Relaxed structures from a DFT study of C on O's site in SrTiO3 (Pm-3m)

They can include metastable forms and reference structures, such as a clean host or a free molecule. Learned potentials proposed many of the starting structures, and made any amorphous part.

A periodic cell (CO35Sr12Ti12, charge -2), relaxed in r2SCAN:
60
Lattice="3.9067 7.8133 3.9067 3.9067 3.9067 -7.8133 -3.9067 7.8133 -3.9067" pbc="T T T"
Ti 1.879 13.718 -9.773
O 1.831 11.692 -9.743
Sr -0.006 11.753 -7.862
Sr 3.906 3.922 -7.784
Sr -0.012 7.829 -7.815
O 1.996 9.745 -7.815
Sr 3.908 11.721 -7.807
O 2.001 13.713 -7.784
Sr 3.913 15.647 -7.801
O 0.007 10.014 -5.952
O 2.067 3.885 -5.891
Ti 2.034 5.906 -5.872
C 3.911 6.05 -5.899
O -1.759 7.839 -5.891
Ti 1.947 9.759 -5.861
O 2.162 11.735 -5.876
O -0.002 13.474 -5.881
Ti 1.962 13.687 -5.887
O 3.905 13.887 -5.898
O 1.666 7.866 -5.829
O 3.907 9.559 -5.838
Ti -1.935 9.779 -5.838
O 5.655 11.74 -5.838
Ti 5.855 13.684 -5.837
O 1.761 15.632 -5.828
O 3.9 17.414 -5.807
Sr 0.003 3.917 -3.921
O 1.877 5.844 -3.878
Sr -0.011 7.82 -3.887
Sr 3.91 7.845 -3.884
O 5.899 9.744 -3.909
O -1.782 9.758 -3.939
O 1.92 9.812 -3.915
Sr 0.013 11.738 -3.933
Sr 3.912 11.74 -3.904
O 1.947 13.66 -3.911
O 5.734 13.726 -3.937
O -1.771 3.917 -1.995
Ti -1.954 5.891 -1.955
Ti 1.956 5.875 -1.98
O -0.003 6.041 -1.957
O 2.175 7.806 -1.973
O 3.911 9.956 -2.005
O -1.652 11.766 -1.979
Ti 1.972 13.68 -1.964
O -0.018 13.933 -1.98
O 1.762 3.917 -1.933
O 0.089 9.526 -1.889
Ti 1.918 9.777 -1.939
Ti 5.836 9.799 -1.949
O 1.72 11.729 -1.93
O 3.809 13.467 -1.928
Sr -0.002 3.95 -0.041
O 1.936 5.898 -0.004
Sr 3.908 7.835 0.007
O 2.04 9.754 0.007
O 5.787 9.798 0.001
O 1.89 13.71 0.006
Ti 1.98 5.85 1.942
O 3.913 9.595 2.05

A periodic cell (CO35Sr12Ti12), relaxed in r2SCAN:
60
Lattice="3.9067 7.8133 3.9067 3.9067 3.9067 -7.8133 -3.9067 7.8133 -3.9067" pbc="T T T"
O 1.018 12.204 -9.765
O 1.967 9.877 -7.852
Sr 0 7.791 -7.759
Sr 3.939 11.718 -7.757
O 2.067 13.759 -7.79
Sr -0.072 11.67 -7.677
C 4.035 5.55 -5.865
Ti 2.099 5.812 -5.863
O -1.843 7.816 -5.879
O 1.973 7.789 -5.891
O 0.033 9.828 -5.912
Ti 2 9.774 -5.853
O 2.098 11.728 -5.852
O 0.003 13.521 -5.865
Ti 1.98 13.698 -5.884
O 3.932 13.874 -5.871
Ti -1.943 9.743 -5.831
O 3.919 9.659 -5.847
O 5.71 11.738 -5.835
Ti 5.855 13.635 -5.828
O 1.78 15.617 -5.816
O 3.903 17.368 -5.815
Sr 0.07 7.807 -3.991
Sr 0.067 11.766 -3.959
O 5.786 13.702 -3.951
O 1.875 5.861 -3.862
O -2.031 5.982 -3.863
Sr 3.945 7.81 -3.891
O 5.898 9.721 -3.913
O -1.783 9.822 -3.931
O 1.928 9.782 -3.919
Sr 3.919 11.71 -3.877
O 1.989 13.652 -3.896
O -1.726 3.945 -1.973
Ti 1.937 5.888 -1.981
O -0.077 6.189 -1.964
O 2.178 7.805 -1.962
Ti -1.812 9.91 -1.958
O 3.885 9.883 -1.989
O 5.876 11.659 -1.981
O -1.793 11.765 -1.989
Ti 2.002 13.655 -1.958
O -0.029 13.817 -2.025
O 1.785 3.927 -1.949
Ti -1.947 5.741 -1.947
O 0.038 9.429 -1.929
Ti 1.98 9.734 -1.933
Ti 5.887 9.768 -1.947
O 1.756 11.711 -1.909
O 3.857 13.528 -1.914
Sr 0.062 3.87 0.011
O 1.898 5.889 0
Sr 3.942 7.817 -0.007
O 1.996 9.761 0.005
O 5.828 9.788 0.004
Sr 0.032 11.748 0.024
Sr 3.96 11.682 -0.038
Ti 1.983 5.882 1.923
O 3.923 9.638 2.017
Sr 3.845 7.749 3.776

A periodic cell (CO35Sr12Ti12, atomic moments summing to 1.2 μB), relaxed in r2SCAN:
60
Lattice="3.9067 7.8133 3.9067 3.9067 3.9067 -7.8133 -3.9067 7.8133 -3.9067" pbc="T T T"
O 0 9.787 -9.746
O 1.962 9.763 -7.813
Sr 0.005 11.687 -7.774
O 1.978 13.682 -7.811
Ti 1.87 5.869 -5.866
C 3.907 5.861 -5.867
O 1.92 7.817 -5.857
O 3.908 9.744 -5.865
Ti -1.96 9.765 -5.851
O 0.001 9.772 -5.856
Ti 1.953 9.765 -5.857
Ti 5.854 9.753 -5.863
O 1.966 11.717 -5.864
O 5.852 11.72 -5.857
O 0.003 13.658 -5.881
Ti 1.958 13.678 -5.864
O 3.907 13.676 -5.87
Ti 5.857 13.669 -5.855
O 1.959 15.627 -5.853
O 5.851 15.63 -5.863
O 1.949 1.956 -3.898
O 1.937 5.86 -3.909
Sr 0 7.814 -3.906
Sr 3.917 7.845 -3.868
O -1.917 9.759 -3.903
O 1.98 9.772 -3.909
O 5.869 9.762 -3.907
Sr 0.011 11.726 -3.919
Sr 3.896 11.72 -3.916
O 1.937 13.668 -3.915
O 5.817 13.675 -3.909
Sr 3.889 15.635 -3.914
Ti -1.953 5.863 -1.956
O 0.001 5.857 -1.972
Ti 1.962 5.863 -1.959
O 1.985 7.808 -1.956
O 3.926 9.773 -1.951
O -1.924 11.721 -1.961
O 5.835 11.719 -1.955
O -0.019 13.673 -1.973
Ti 1.929 13.671 -1.956
O 1.925 15.633 -1.959
O -0.002 1.966 -1.914
O 1.953 3.907 -1.949
O -1.921 7.811 -1.946
Ti -1.87 9.759 -1.946
O 0.076 9.757 -1.939
Ti 1.979 9.771 -1.95
Ti 5.866 9.781 -1.948
O 1.951 11.72 -1.949
O 3.83 13.68 -1.946
Sr -0.004 3.944 -0.04
O 1.942 5.867 -0.008
Sr 0.018 7.807 0.009
Sr 3.907 7.814 0
O 1.99 9.765 0.009
Sr 0.012 11.721 0.011
Sr 3.897 11.716 0.012
O 1.91 13.677 0.003
Sr -0.01 15.594 -0.038

A periodic cell (CO35Sr12Ti12, charge +2), relaxed in r2SCAN:
60
Lattice="3.9067 7.8133 3.9067 3.9067 3.9067 -7.8133 -3.9067 7.8133 -3.9067" pbc="T T T"
O 1.853 11.759 -9.779
O -0.019 9.762 -9.624
Sr 3.855 7.82 -7.845
O 2.08 9.756 -7.825
Sr 3.86 11.734 -7.781
O 1.923 13.695 -7.755
Sr 3.905 15.624 -7.786
Sr 0.129 11.512 -7.677
Ti 1.746 5.856 -6.058
O 3.912 13.663 -5.976
O 1.913 7.78 -5.867
O 5.757 7.799 -5.853
O -0.027 9.747 -5.891
Ti 1.931 13.688 -5.867
Ti 1.976 9.723 -5.843
Ti -1.987 9.767 -5.829
Ti 5.861 9.779 -5.784
O 1.946 11.712 -5.849
O 5.856 11.7 -5.843
O 1.943 15.636 -5.815
O 3.89 9.766 -5.734
O -0.008 13.66 -5.668
C 3.786 5.864 -5.629
O -0.057 5.86 -5.512
O 3.097 5.854 -4.539
Sr 3.844 11.691 -3.953
O 5.657 13.7 -3.971
Sr 3.848 15.675 -3.953
Sr -0.049 7.894 -3.909
O 5.98 9.742 -3.903
O -1.942 9.833 -3.88
O 1.876 9.8 -3.908
Sr 0.035 11.697 -3.901
O 2.13 13.655 -3.852
Sr 4.03 7.999 -3.755
O 0.01 5.898 -2.201
O 1.984 7.747 -2.151
O 1.944 3.975 -2.113
O -0.044 13.632 -2.116
Ti -1.934 5.86 -2.005
Ti 1.979 9.755 -1.965
O 3.912 9.805 -2.02
O 5.83 11.75 -1.984
Ti -1.874 9.786 -1.918
Ti 5.9 9.814 -1.886
O 1.924 11.702 -1.92
Ti 1.922 13.664 -1.947
O 1.892 15.635 -1.943
O -0.017 1.974 -1.845
Ti 1.958 5.868 -1.782
O 0.035 9.729 -1.836
O 1.744 5.87 -0.009
Sr 3.946 7.827 0.02
O 2.065 9.659 -0.023
O 5.763 9.771 0.016
Sr 3.85 11.65 0.012
O 1.707 13.703 0.014
Ti 1.905 9.76 1.883
O 1.945 11.721 1.89
Sr 3.886 7.805 3.88

A periodic cell (CO35Sr12Ti12, charge +2, atomic moments summing to 1.3 μB), relaxed in r2SCAN:
60
Lattice="3.9067 7.8133 3.9067 3.9067 3.9067 -7.8133 -3.9067 7.8133 -3.9067" pbc="T T T"
O -0.016 9.804 -9.636
Sr 3.866 7.811 -7.82
O 2.076 9.744 -7.82
Sr 3.87 11.74 -7.784
O 1.91 13.693 -7.788
Sr 3.899 15.621 -7.783
Sr 0.111 11.537 -7.697
Ti 1.686 5.86 -6.031
O 3.907 13.674 -5.965
O 1.871 7.784 -5.866
Ti 1.961 9.716 -5.851
O -0.021 9.759 -5.88
O 1.963 11.709 -5.866
Ti 1.936 13.681 -5.859
O -1.979 7.83 -5.848
Ti -1.993 9.77 -5.838
Ti 5.849 9.763 -5.789
O 5.839 11.71 -5.836
O 1.949 15.642 -5.832
O 3.901 9.723 -5.746
O 0.001 13.668 -5.69
O -0.054 5.863 -5.534
C 3.811 5.86 -5.51
O 3.007 5.846 -4.48
Sr 3.834 11.682 -3.971
Sr 3.854 15.681 -3.971
Sr -0.052 7.888 -3.903
O -1.988 9.817 -3.867
O 1.886 9.799 -3.906
O 5.974 9.762 -3.903
Sr 0.024 11.696 -3.907
Sr 7.801 11.714 -3.907
O 2.127 13.669 -3.871
O 5.692 13.692 -3.927
Sr 4.008 7.975 -3.787
O 0.037 5.846 -2.216
O 1.962 3.954 -2.077
O 1.97 7.753 -2.129
O -0.023 13.7 -2.127
Ti -1.919 5.868 -2.01
O -1.914 7.807 -1.959
Ti 1.973 9.761 -1.977
O 3.898 9.781 -2.013
O -1.898 11.742 -1.96
O 5.767 11.748 -1.98
Ti 1.87 13.673 -1.958
O -0.025 1.966 -1.864
O 0.016 9.738 -1.87
Ti -1.878 9.781 -1.921
Ti 5.894 9.82 -1.9
O 1.919 11.712 -1.935
Ti 1.962 5.862 -1.796
O 1.755 5.879 -0.018
Sr 3.929 7.84 0.014
O 2.037 9.684 -0.021
O 5.773 9.762 0.014
Sr 3.848 11.645 0.016
O 1.726 13.682 0
Ti 1.913 9.753 1.882
O 1.939 11.71 1.914

A periodic cell (CO35Sr12Ti12, charge -1, atomic moments summing to 0.6 μB), relaxed in r2SCAN:
60
Lattice="3.9067 7.8133 3.9067 3.9067 3.9067 -7.8133 -3.9067 7.8133 -3.9067" pbc="T T T"
Sr 0 11.724 -11.698
O 1.882 11.693 -9.726
O 1.896 5.928 -7.812
Sr -0.007 7.838 -7.828
O 2.005 9.725 -7.815
Sr 0.017 11.735 -7.846
O 1.921 13.745 -7.815
Sr 3.924 15.65 -7.791
O 2.034 3.885 -5.906
Ti 1.952 5.906 -5.865
C 3.915 6.03 -5.896
O -1.755 7.841 -5.891
Ti -1.937 9.783 -5.864
Ti 1.958 9.758 -5.861
O -0.002 10.003 -5.909
O 2.154 11.735 -5.91
Ti 1.967 13.686 -5.868
O 3.91 13.868 -5.902
O 1.661 7.862 -5.817
O 3.912 9.548 -5.834
O 5.659 11.738 -5.812
O 0.01 13.488 -5.84
O 1.783 15.631 -5.814
O 3.902 17.446 -5.803
Sr 0.006 3.915 -3.91
O 2.002 5.838 -3.915
Sr -0.005 7.831 -3.883
Sr 3.918 7.867 -3.869
O -1.882 9.748 -3.906
O 5.907 9.723 -3.91
O 1.929 9.835 -3.914
Sr 0.031 11.738 -3.928
Sr 3.91 11.734 -3.901
O 1.976 13.641 -3.911
O -1.787 3.911 -2.003
Ti -1.943 5.893 -1.958
Ti 1.975 5.877 -1.961
O 0.018 6.002 -2.012
O 2.153 7.805 -1.996
Ti -1.938 9.811 -1.954
Ti 5.851 9.805 -1.954
O 3.904 9.928 -2.002
O -1.638 11.769 -1.999
Ti 1.967 13.688 -1.953
O -0.007 13.932 -2.004
O 1.785 3.916 -1.93
O 0.083 9.547 -1.889
Ti 1.941 9.787 -1.945
O 1.739 11.732 -1.91
O 3.829 13.479 -1.908
Sr 0.008 3.969 -0.052
O 1.916 5.922 -0.009
Sr 0.013 7.816 0.002
Sr 3.92 7.842 -0.004
O 2.037 9.732 0.009
O 5.806 9.807 0.005
O 1.876 13.723 0.002
Ti 1.989 5.855 1.951
O 3.913 9.601 2.026
Ti 1.967 9.774 1.958

A periodic cell (CO35Sr12Ti12, charge +1, atomic moments summing to 0.6 μB), relaxed in r2SCAN:
60
Lattice="3.9067 7.8133 3.9067 3.9067 3.9067 -7.8133 -3.9067 7.8133 -3.9067" pbc="T T T"
Ti 1.943 13.688 -9.732
O -0.018 9.808 -9.612
Sr 3.845 7.799 -7.806
O 2.09 9.763 -7.827
Sr 3.867 11.742 -7.788
O 1.917 13.691 -7.752
Sr 3.896 15.613 -7.798
Sr 0.112 11.574 -7.712
Ti 1.77 5.856 -6.027
O 3.912 13.67 -5.979
O 1.838 7.812 -5.898
O -0.024 9.784 -5.902
O 1.963 11.715 -5.858
Ti 1.94 13.681 -5.858
O -1.976 7.837 -5.846
Ti 1.964 9.72 -5.848
Ti -1.986 9.777 -5.842
Ti 5.874 9.758 -5.794
O 5.843 11.703 -5.838
O 1.952 15.635 -5.822
O 3.899 9.721 -5.726
C 3.787 5.866 -5.609
O -0.001 13.666 -5.636
O -0.054 5.867 -5.486
O 3.002 5.849 -4.492
Sr 3.841 11.672 -3.954
O 5.676 13.693 -3.961
Sr 3.864 15.684 -3.961
Sr -0.052 7.892 -3.899
O 5.996 9.745 -3.908
O -1.955 9.832 -3.877
O 1.863 9.796 -3.908
Sr 0.027 11.695 -3.886
Sr 7.788 11.725 -3.903
O 2.164 13.669 -3.854
Sr 4.011 7.945 -3.8
O 0.029 5.851 -2.229
O 1.958 3.963 -2.098
O 1.972 7.743 -2.14
O -0.016 13.693 -2.143
Ti -1.926 5.872 -2.01
O -1.926 7.811 -1.965
Ti 1.94 9.754 -1.965
O 3.903 9.758 -2.035
O -1.904 11.74 -1.959
O 5.738 11.725 -2.013
Ti 5.878 9.815 -1.903
O 1.933 11.711 -1.927
Ti 1.931 13.675 -1.945
O -0.015 1.973 -1.843
Ti 1.959 5.858 -1.796
O 0.032 9.732 -1.822
O 1.728 5.87 -0.02
Sr 3.938 7.835 0.023
O 2.075 9.673 -0.02
O 5.752 9.761 0.013
Sr 3.856 11.647 0.007
O 1.691 13.688 0.01
Ti 1.91 9.753 1.897
O 1.936 11.713 1.903

A periodic cell (CO35Sr12Ti12, charge +3, atomic moments summing to 0.7 μB), relaxed in r2SCAN:
60
Lattice="3.9067 7.8133 3.9067 3.9067 3.9067 -7.8133 -3.9067 7.8133 -3.9067" pbc="T T T"
Ti 1.941 9.652 -9.766
O 0.946 12.058 -9.759
Sr -0.014 7.821 -7.797
O -1.896 9.826 -7.818
O 1.931 9.883 -7.831
O 1.874 13.657 -7.836
Sr -0.002 11.664 -7.44
C 3.645 4.834 -5.87
Ti 1.918 5.986 -5.875
O -1.862 7.8 -5.901
O 2.066 7.805 -5.9
O 5.787 7.775 -5.85
Ti -1.969 9.77 -5.853
O 5.795 11.742 -5.892
Ti 1.962 13.701 -5.86
Ti 5.858 13.659 -5.859
O 3.909 13.823 -5.931
O 1.808 15.656 -5.861
O 3.934 17.281 -5.871
O 2.578 3.971 -5.847
O 0.023 9.778 -5.778
Ti 1.993 9.832 -5.827
O 3.912 9.757 -5.841
O 2.035 11.743 -5.815
O 0.001 13.609 -5.782
Sr 0.05 7.845 -3.957
Sr 0.039 3.915 -3.86
O 1.943 5.914 -3.884
O -1.972 5.969 -3.889
Sr 3.928 7.876 -3.85
O -2.021 9.734 -3.865
O 1.986 9.754 -3.891
O 5.901 9.812 -3.911
Sr 3.915 11.742 -3.948
Sr 0.019 11.771 -3.905
O 2.031 13.691 -3.911
O 5.815 13.695 -3.94
O -1.74 3.944 -1.951
Ti 1.941 5.934 -1.961
Ti 5.97 9.702 -1.959
Ti -1.823 9.853 -1.951
O 3.986 10.029 -1.956
O 1.816 11.724 -1.956
O -0.014 13.684 -2.04
Ti 1.985 13.653 -1.977
O 1.853 3.929 -1.925
O -0.054 6.158 -1.949
O 2.134 7.864 -1.915
O -0.049 9.57 -1.949
Ti 2.089 9.808 -1.931
O 3.945 13.484 -1.928
Sr 0.027 15.532 -0.36
Sr 0.038 3.969 -0.055
O 1.893 5.86 0.012
Sr 3.937 7.806 -0.018
O 1.966 9.822 -0.017
Sr 0.039 11.723 -0.025
Sr 0.06 7.827 0.055
Ti 1.936 5.882 1.925
O 3.922 9.683 1.91

A periodic cell (CO35Sr12Ti12, charge +4), relaxed in r2SCAN:
60
Lattice="3.9067 7.8133 3.9067 3.9067 3.9067 -7.8133 -3.9067 7.8133 -3.9067" pbc="T T T"
Ti 1.946 9.822 -9.759
O 1.865 11.772 -9.772
O 1.995 7.786 -9.625
Ti 2.084 13.707 -9.602
Sr -0.004 7.88 -7.81
O -1.757 9.812 -7.768
O 1.853 9.834 -7.767
Sr 3.907 11.74 -7.761
O 1.996 13.7 -7.78
Sr 3.929 15.646 -7.761
Sr 0.034 11.716 -7.72
O 2.889 5.884 -7.534
C 4.022 5.882 -6.889
Ti -2.016 9.782 -5.96
O 2.046 3.956 -5.884
O 2.04 7.799 -5.861
O 5.756 7.799 -5.865
O 3.903 9.86 -5.899
O 3.918 17.523 -5.926
Ti 1.894 9.779 -5.811
Ti 5.797 9.771 -5.837
O 1.932 11.752 -5.803
O 1.958 15.643 -5.799
Ti 1.835 5.869 -5.73
O -1.972 7.832 -5.727
O 5.899 11.761 -5.708
Ti 2.016 13.684 -5.742
O -0.038 9.763 -5.611
O 3.946 13.684 -5.62
Sr -0.005 3.953 -3.878
O -1.879 5.813 -3.885
O 2.02 5.846 -3.909
Sr 0.012 7.798 -3.864
O 5.779 9.728 -3.863
O 2.092 9.772 -3.867
Sr 3.892 11.681 -3.912
Sr 0.021 11.791 -3.89
Sr 3.933 7.867 -3.827
O 1.882 13.711 -3.849
O -2.712 9.782 -3.725
O -0.046 9.795 -2.151
O 3.96 13.693 -2.079
Ti 2.028 9.786 -1.986
Ti 2.022 5.907 -1.899
O 3.904 5.884 -1.948
O -0.007 5.963 -1.933
O 1.969 7.841 -1.941
Ti 5.88 9.769 -1.949
O 1.999 11.72 -1.925
O -0.005 13.593 -1.894
Ti 1.903 13.661 -1.939
O 1.931 3.9 -1.816
O 3.926 9.796 -1.78
Sr -0.02 4.335 -0.083
Sr -0.017 15.244 -0.083
O 1.986 5.958 0.039
Sr 3.922 7.789 -0.008
O 1.728 9.779 0.019
O 3.907 9.767 1.631
Ti 2.019 9.786 1.82

A periodic cell (CO35Sr12Ti12, atomic moments summing to 1.1 μB), relaxed in r2SCAN:
60
Lattice="3.9067 7.8133 3.9067 3.9067 3.9067 -7.8133 -3.9067 7.8133 -3.9067" pbc="T T T"
O 1.921 7.805 -9.602
O 0.018 9.82 -9.628
O 1.963 15.611 -9.608
O 2.07 9.896 -7.788
Sr 0.016 11.679 -7.775
O 1.904 13.521 -7.786
O 1.99 7.801 -5.982
O 2.032 15.609 -5.954
Ti 1.882 5.841 -5.885
C 3.929 5.816 -5.897
Ti -1.955 9.747 -5.861
O 0.022 9.708 -5.93
Ti 1.962 9.744 -5.874
O 3.936 13.61 -5.948
Ti 1.969 13.655 -5.884
O 0.03 13.689 -5.754
O 1.906 3.892 -5.7
O -0.053 5.911 -5.688
O -2.002 7.805 -5.702
O 3.931 9.773 -5.747
O 1.941 11.7 -5.696
Sr 0.012 3.897 -3.898
O 2.052 5.985 -3.883
Sr 0.021 7.799 -3.918
Sr 3.933 7.818 -3.886
O 1.897 9.619 -3.882
O -1.795 9.887 -3.879
O 5.978 9.872 -3.881
Sr 0.03 11.723 -3.922
Sr 3.903 11.684 -3.93
O 5.743 13.522 -3.881
O 2.069 13.784 -3.884
Sr 3.904 15.625 -3.924
O 1.874 17.437 -3.875
O 2.018 3.893 -2.055
O -1.861 7.8 -2.072
O 2.032 11.704 -2.06
Ti -1.947 5.846 -1.971
O 0.02 5.797 -2.032
Ti 1.972 5.849 -1.973
Ti -1.845 9.745 -1.969
O 3.949 9.704 -2.028
Ti 1.995 9.752 -1.961
Ti 5.881 9.762 -1.957
O 0.009 13.61 -2.036
Ti 1.95 13.654 -1.973
O 0.022 1.998 -1.788
O 1.96 7.793 -1.791
O 0.102 9.793 -1.777
Sr 0.002 3.934 -0.034
O 1.88 5.719 0.019
Sr 0.037 7.79 0.004
Sr 3.919 7.792 -0.002
O 2.119 9.879 0.038
Sr 0.021 11.697 0.012
O 1.835 13.523 0.035
Sr 0.008 15.572 -0.043
Ti 1.961 5.828 1.944
O 2.024 7.797 1.857
Ti 1.964 9.75 1.943

A periodic cell (CO77Sr26Ti26, charge -2), relaxed in r2SCAN:
130
Lattice="11.72 3.9067 0 0 11.72 -3.9067 3.9067 0 11.72" pbc="T T T"
O 2.097 7.798 -1.972
Ti 1.95 9.791 -1.952
Ti 5.865 9.778 -1.956
Ti 9.761 9.783 -1.956
O 3.931 9.862 -1.978
O 11.719 9.897 -1.97
O 6.041 11.691 -1.968
Ti 9.745 13.705 -1.957
O 7.833 13.778 -1.99
O 5.73 7.799 -1.942
O 7.823 9.597 -1.937
O 1.898 11.68 -1.941
O 9.643 11.704 -1.937
O 11.735 13.539 -1.926
O 2.1 1.941 -0.037
Sr 3.922 3.903 -0.015
Sr 7.815 3.922 0.014
Sr 11.72 3.91 0.016
O 5.852 5.846 -0.013
O 1.929 5.881 -0.006
O 9.64 5.885 -0.038
Sr 3.917 7.819 -0.009
Sr 7.809 7.803 -0.007
Sr 11.724 7.844 -0.034
O 1.99 9.738 -0.001
O 5.848 9.779 -0.001
O 9.781 9.751 0
Sr 3.902 11.721 -0.011
Sr 7.826 11.737 -0.005
Sr 11.722 11.72 -0.006
O 9.751 13.687 0.002
Ti 1.884 1.981 1.949
O 2.21 3.945 1.932
O 9.832 3.875 1.931
Ti 1.989 5.838 1.949
Ti 5.887 5.864 1.946
Ti 9.842 5.894 1.942
C 11.724 5.993 1.929
O 3.886 6.077 1.93
O 6.013 7.84 1.941
O 7.803 9.985 1.936
O 2.108 11.727 1.936
O 9.944 11.736 1.936
O 11.728 13.853 1.92
O 4.004 1.75 1.989
Ti 5.828 1.958 1.957
O 5.687 3.905 1.964
O 7.717 5.697 1.98
O 1.773 7.829 1.972
O 9.51 7.861 1.973
O 3.906 9.623 1.975
O 11.711 9.589 1.973
Ti 1.958 9.749 1.953
Ti 9.775 9.744 1.954
Ti 5.879 9.77 1.953
O 5.69 11.734 1.959
O 7.828 13.522 2.002
Ti 9.78 13.663 1.956
O 5.93 1.945 3.918
O 2.033 1.985 3.94
Sr 3.916 3.901 3.908
Sr 7.82 3.91 3.887
Sr 11.721 3.919 3.885
O 1.963 5.849 3.912
O 5.806 5.882 3.918
O 9.681 5.852 3.939
Sr 3.912 7.812 3.902
Sr 7.806 7.805 3.91
Sr 11.73 7.828 3.934
O 5.886 9.762 3.905
O 9.745 9.796 3.912
Sr 3.906 11.731 3.91
Sr 7.822 11.724 3.918
Sr 11.726 11.713 3.907
O 9.834 13.661 3.903
O 13.652 13.697 3.903
O 6.023 3.916 5.846
O 11.716 5.724 5.85
Ti 9.756 5.853 5.834
Ti 13.69 5.851 5.843
O 3.914 9.916 5.823
O 11.721 9.922 5.846
O 6.014 11.717 5.844
O 13.833 11.721 5.836
Ti 5.866 1.948 5.871
O 3.929 2.128 5.865
O 9.61 3.914 5.879
O 3.899 5.705 5.891
Ti 5.86 5.86 5.857
O 7.789 6.025 5.877
O 5.703 7.819 5.869
O 9.91 7.822 5.854
O 13.525 7.823 5.892
O 7.815 9.62 5.883
Ti 5.86 9.77 5.86
Ti 9.77 9.767 5.863
Ti 13.684 9.764 5.862
O 9.627 11.72 5.879
O 11.738 13.521 5.882
Ti 9.773 13.679 5.859
Ti 13.674 13.678 5.858
O 5.841 1.964 7.813
Sr 3.911 3.905 7.82
Sr 7.812 3.911 7.804
Sr 11.729 3.923 7.803
O 5.856 5.85 7.814
O 13.707 5.834 7.813
O 9.733 5.869 7.81
Sr 3.907 7.82 7.821
Sr 7.818 7.821 7.819
Sr 11.726 7.803 7.808
O 9.798 9.749 7.812
O 5.839 9.769 7.806
O 13.648 9.796 7.814
Sr 7.814 11.728 7.832
Sr 11.723 11.736 7.815
O 13.725 13.641 7.805
O 7.844 2.099 9.69
Ti 9.772 5.869 9.748
O 11.707 5.994 9.706
O 13.823 7.809 9.735
O 3.915 1.806 9.828
Ti 5.874 1.959 9.789
O 5.727 3.902 9.772
O 9.923 3.901 9.753
O 13.532 3.9 9.784
O 7.809 5.705 9.767
Ti 5.865 5.876 9.76
Ti 13.671 5.869 9.779
O 9.765 1.967 11.707

A periodic cell (CO77Sr26Ti26, atomic moments summing to 1.1 μB), relaxed in r2SCAN:
130
Lattice="11.72 3.9067 0 0 11.72 -3.9067 3.9067 0 11.72" pbc="T T T"
O 0.001 5.856 -1.953
O 1.953 7.817 -1.953
O 5.864 7.814 -1.954
Ti 1.96 9.772 -1.951
O 3.914 9.764 -1.954
Ti 5.866 9.768 -1.954
O 7.818 9.757 -1.953
Ti 9.765 9.767 -1.952
O 5.888 11.711 -1.953
O 9.777 11.72 -1.953
O 7.834 13.67 -1.953
Ti 9.779 13.679 -1.953
O 1.99 11.718 -1.948
O 11.728 13.691 -1.949
O 1.998 1.951 0
Sr 3.919 3.912 -0.007
Sr 7.801 3.901 -0.007
O 1.945 5.867 0
O 5.835 5.861 -0.006
O 9.723 5.858 0
Sr 3.901 7.817 0.001
Sr 7.794 7.82 -0.005
Sr 11.718 7.848 -0.036
O 1.955 9.762 0.004
O 5.862 9.767 0.002
O 9.767 9.767 0.002
Sr 3.927 11.711 0.009
Sr 7.822 11.718 0.005
Sr 11.719 11.721 0.002
O 9.773 13.672 0.006
O 3.987 1.941 1.96
Ti 2.049 1.952 1.957
Ti 5.894 1.95 1.955
O 1.983 3.909 1.953
O 5.859 3.905 1.956
O 9.738 3.905 1.955
Ti 1.939 5.856 1.957
O 3.884 5.865 1.955
Ti 5.823 5.86 1.956
O 7.732 5.869 1.962
Ti 9.669 5.86 1.956
C 11.719 5.861 1.952
O 1.942 7.814 1.959
O 5.834 7.82 1.956
O 9.728 7.814 1.957
O 11.712 9.747 1.956
Ti 1.954 9.764 1.958
O 3.903 9.774 1.96
Ti 5.857 9.764 1.957
O 7.808 9.77 1.958
Ti 9.76 9.761 1.958
O 5.857 11.718 1.959
O 9.769 11.717 1.959
O 7.817 13.669 1.973
Ti 9.765 13.672 1.96
O 11.72 13.679 1.957
O 5.891 1.949 3.918
O 1.987 1.958 3.913
Sr 3.918 3.91 3.918
Sr 7.8 3.9 3.92
Sr 11.722 3.875 3.946
O 5.828 5.86 3.918
O 9.732 5.858 3.914
Sr 3.9 7.813 3.911
Sr 7.792 7.818 3.916
Sr 11.718 7.846 3.948
O 5.861 9.764 3.911
O 9.766 9.766 3.911
O 13.664 9.765 3.914
Sr 3.908 11.722 3.908
Sr 7.812 11.72 3.91
Sr 11.718 11.72 3.909
O 9.775 13.671 3.91
O 13.676 13.672 3.909
Ti 5.864 1.949 5.865
O 3.91 1.953 5.861
O 5.859 3.905 5.867
O 9.765 3.906 5.866
O 13.672 3.907 5.864
O 3.902 5.859 5.877
Ti 5.856 5.86 5.863
O 7.807 5.861 5.861
Ti 9.763 5.86 5.86
O 11.72 5.861 5.85
Ti 13.675 5.859 5.861
O 5.859 7.814 5.864
O 9.768 7.814 5.864
O 13.671 7.813 5.869
O 3.908 9.765 5.858
Ti 5.861 9.766 5.862
O 7.813 9.766 5.864
Ti 9.766 9.765 5.863
O 11.719 9.766 5.865
Ti 13.675 9.766 5.865
O 5.859 11.718 5.859
O 9.767 11.718 5.861
O 13.674 11.719 5.862
Ti 9.769 13.673 5.86
O 11.725 13.674 5.852
Ti 13.673 13.673 5.861
O 5.856 1.95 7.82
Sr 3.909 3.902 7.818
Sr 7.812 3.907 7.816
Sr 11.72 3.912 7.816
O 5.855 5.863 7.816
O 9.764 5.862 7.813
O 13.679 5.859 7.817
Sr 3.91 7.813 7.818
Sr 7.814 7.813 7.814
Sr 11.72 7.81 7.817
O 5.859 9.768 7.815
O 9.769 9.766 7.813
O 13.671 9.77 7.817
Sr 3.909 11.684 7.777
Sr 7.833 11.713 7.809
Sr 11.728 11.72 7.813
O 9.791 13.672 7.807
O 13.686 13.671 7.811
O 3.909 1.951 9.794
Ti 5.863 1.952 9.774
O 7.819 1.952 9.764
O 5.862 3.908 9.771
O 9.767 3.907 9.764
O 13.679 3.906 9.767
Ti 5.863 5.865 9.768
O 7.81 5.864 9.757
Ti 9.763 5.861 9.767
O 11.717 5.859 9.764
Ti 13.675 5.86 9.772
O 13.677 7.813 9.765
